Relaxed structures: KBF4

Films of KBF4 with (100) faces were cut to different thicknesses. Each has the bulk's composition, and bare surfaces. The in-plane lattice was held at the bulk's, and all atoms relaxed.

The (100) surface of KBF4 (Pnma), 4.3 Å film, relaxed in HSE06:
12
Lattice="5.5525 0 0 0 7.0983 0 0 0 16.1797" pbc="T T F"
F 1.388 4.154 6.266
F 0.253 6.052 6.898
F 2.524 6.052 6.898
B 1.388 5.258 7.102
K 1.388 1.604 7.178
F 4.164 2.281 7.734
F 1.388 4.817 8.445
K 4.164 5.495 9.001
B 4.164 1.84 9.077
F 3.029 1.047 9.282
F 5.3 1.047 9.282
F 4.164 2.944 9.913

The (100) surface of KBF4 (Pnma), 4.3 Å film, relaxed in PBEsol:
12
Lattice="5.4682 0 0 0 7.0277 0 0 0 16.1797" pbc="T T F"
F 1.367 4.118 6.22
F 0.225 6.015 6.892
F 2.509 6.015 6.892
B 1.367 5.212 7.081
K 1.367 1.607 7.202
F 4.101 2.288 7.754
F 1.367 4.739 8.425
K 4.101 5.421 8.978
B 4.101 1.816 9.099
F 2.959 1.012 9.288
F 5.243 1.012 9.288
F 4.101 2.91 9.96

The (100) surface of KBF4 (Pnma), 4.3 Å film, relaxed in r2SCAN:
12
Lattice="5.382 0 0 0 6.9677 0 0 0 16.1797" pbc="T T F"
F 1.346 4.123 6.141
F 0.208 5.977 6.905
F 2.483 5.977 6.905
B 1.346 5.168 7.05
K 1.346 1.625 7.172
F 4.037 2.343 7.814
F 1.346 4.625 8.366
K 4.037 5.342 9.008
B 4.037 1.799 9.129
F 2.899 0.991 9.274
F 5.174 0.991 9.274
F 4.037 2.845 10.039

The (100) surface of KBF4 (Pnma), 4.3 Å film, relaxed in r2SCAN+rVV10:
12
Lattice="5.3088 0 0 0 6.8823 0 0 0 16.1797" pbc="T T F"
F 1.327 4.083 6.094
F 0.191 5.917 6.904
F 2.464 5.917 6.904
B 1.327 5.106 7.028
K 1.327 1.624 7.171
F 3.982 2.356 7.849
F 1.327 4.527 8.33
K 3.982 5.259 9.009
B 3.982 1.777 9.152
F 2.845 0.965 9.275
F 5.118 0.965 9.275
F 3.982 2.799 10.085

The (100) surface of KBF4 (Pnma), 8.6 Å film, relaxed in HSE06:
24
Lattice="5.5525 0 0 0 7.0983 0 0 0 20.4975" pbc="T T F"
F 1.388 4.095 6.219
K 1.388 1.459 6.807
F 0.254 5.95 6.972
F 2.522 5.95 6.972
B 1.388 5.137 7.138
F 4.164 2.204 7.326
F 1.388 4.614 8.439
B 4.164 1.949 8.699
F 3.018 1.199 9.017
F 5.311 1.199 9.017
K 4.164 5.713 9.242
F 4.164 3.12 9.433
F 1.388 6.67 11.065
K 1.388 2.164 11.255
F 0.241 4.748 11.481
F 2.535 4.748 11.481
B 1.388 5.499 11.799
F 4.164 1.064 12.058
F 1.388 5.753 13.172
B 4.164 1.588 13.359
F 3.03 2.401 13.526
F 5.298 2.401 13.526
K 4.164 5.008 13.69
F 4.164 0.546 14.278

The (100) surface of KBF4 (Pnma), 8.6 Å film, relaxed in PBEsol:
24
Lattice="5.4682 0 0 0 7.0277 0 0 0 20.4975" pbc="T T F"
F 1.367 4.051 6.208
K 1.367 1.455 6.849
F 0.226 5.913 6.976
F 2.508 5.913 6.976
B 1.367 5.093 7.138
F 4.101 2.209 7.362
F 1.367 4.557 8.444
B 4.101 1.923 8.738
F 2.947 1.161 9.042
F 5.255 1.161 9.042
K 4.101 5.647 9.23
F 4.101 3.083 9.503
F 1.367 6.597 10.995
K 1.367 2.133 11.268
F 0.213 4.675 11.456
F 2.521 4.675 11.456
B 1.367 5.437 11.76
F 4.101 1.043 12.053
F 1.367 5.723 13.135
B 4.101 1.58 13.359
F 2.961 2.399 13.521
F 5.242 2.399 13.521
K 4.101 4.969 13.649
F 4.101 0.537 14.29

The (100) surface of KBF4 (Pnma), 8.6 Å film, relaxed in r2SCAN:
24
Lattice="5.382 0 0 0 6.9677 0 0 0 20.4975" pbc="T T F"
F 1.346 4.018 6.231
K 1.346 1.428 6.845
F 0.211 5.824 7.1
F 2.48 5.824 7.1
B 1.346 4.999 7.217
F 4.037 2.333 7.43
F 1.346 4.387 8.486
B 4.037 1.955 8.775
F 2.889 1.174 9.025
F 5.184 1.174 9.025
K 4.037 5.642 9.352
F 4.037 3.05 9.624
F 1.346 6.534 10.874
K 1.346 2.158 11.145
F 0.198 4.658 11.472
F 2.493 4.658 11.472
B 1.346 5.439 11.722
F 4.037 0.903 12.011
F 1.346 5.817 13.068
B 4.037 1.515 13.28
F 2.902 2.34 13.398
F 5.171 2.34 13.398
K 4.037 4.912 13.653
F 4.037 0.534 14.267

The (100) surface of KBF4 (Pnma), 8.6 Å film, relaxed in r2SCAN+rVV10:
24
Lattice="5.3088 0 0 0 6.8823 0 0 0 20.4975" pbc="T T F"
F 1.327 3.923 6.311
K 1.327 1.352 6.836
F 0.193 5.709 7.216
F 2.461 5.709 7.216
B 1.327 4.881 7.321
F 3.982 2.402 7.435
F 1.327 4.244 8.578
B 3.982 1.987 8.765
F 2.835 1.196 8.994
F 5.128 1.196 8.994
K 3.982 5.647 9.464
F 3.982 3.049 9.655
F 1.327 6.491 10.843
K 1.327 2.206 11.033
F 0.181 4.637 11.503
F 2.473 4.637 11.503
B 1.327 5.428 11.732
F 3.982 0.802 11.92
F 1.327 5.843 13.063
B 3.982 1.44 13.176
F 2.847 2.267 13.281
F 5.116 2.267 13.281
K 3.982 4.793 13.661
F 3.982 0.482 14.186
